Computed properties of YSc2F9 (Cmmm)

The starting structure is that of ScF3 (R32), with 1/3 of the Sc replaced by Y in one ordered arrangement.

PBEsol: plane-wave DFT (our DFT code), gave the structure
HSE03: hybrid DFT (our DFT code), at the PBEsol geometry
PET-MAD-S 1.6: machine-learned potential, relaxed for itself
r2SCAN: meta-GGA DFT (VASP), at the PBEsol geometry

Computing times, on virtual CPUs of a shared Intel Xeon (Granite Rapids) server
Method | k-points | One run
PBEsol (our DFT code) | 6×5×5 | 80 s on 1 CPU
r2SCAN (VASP) | 6×5×5 | not given
HSE03 (our DFT code) | 3×3×3 | 4.1 min on 1 CPU
PET-MAD-S 1.6 | n/a | under 1 s on 1 CPU
One run is the wall time to compute the 12-atom cell from scratch, at fixed geometry with those k-points, plus any analysis of its bands, orbitals and charges, which differs between methods.

The HSE03 k-mesh misses a band edge, which was reached by a step of 0.09 eV along the PBEsol bands.

The crystal is orthorhombic (Cmmm). Its primitive cell in POSCAR format:
YSc2F9
1.0
4.1461 0 0
0 2.9138 8.7489
0 -2.9138 8.7489
F Sc Y
9 2 1
Direct
0.5 0.6667 0.6667
0 0.1667 0.6667
0 0.6667 0.1667
0.5 0.9956 0.9956
0 0.4939 0.0164
0 0.0164 0.4939
0.5 0.3378 0.3378
0 0.8394 0.3169
0 0.3169 0.8394
0 0.9961 0.9961
0 0.3373 0.3373
0 0.6667 0.6667

Y has 6 F at 2.07 to 2.17 Å; Sc has 6 F at 2.00 to 2.07 Å.

Property | Method and value
Band gap (eV) | PBEsol gives 6.34, HSE03 gives 8.59, r2SCAN gives 7.12
Formation energy (eV/atom) | PBEsol gives −3.999, PET-MAD-S 1.6 gives −4.309
Volume per atom (Å³) | PBEsol gives 17.62, PET-MAD-S 1.6 gives 17.78
Bulk modulus (GPa) | PBEsol gives 89, PET-MAD-S 1.6 gives 89
Long-wavelength refractive index | PBEsol gives 1.47
Shear modulus (GPa) | PBEsol gives 37, PET-MAD-S 1.6 gives 36

In PBEsol the gap is indirect; the valence edge is mainly F p; the conduction edge is mainly Sc d.

At 0 K, PBEsol finds it unstable, with imaginary vibration at the zone centre (down to 62i cm⁻¹).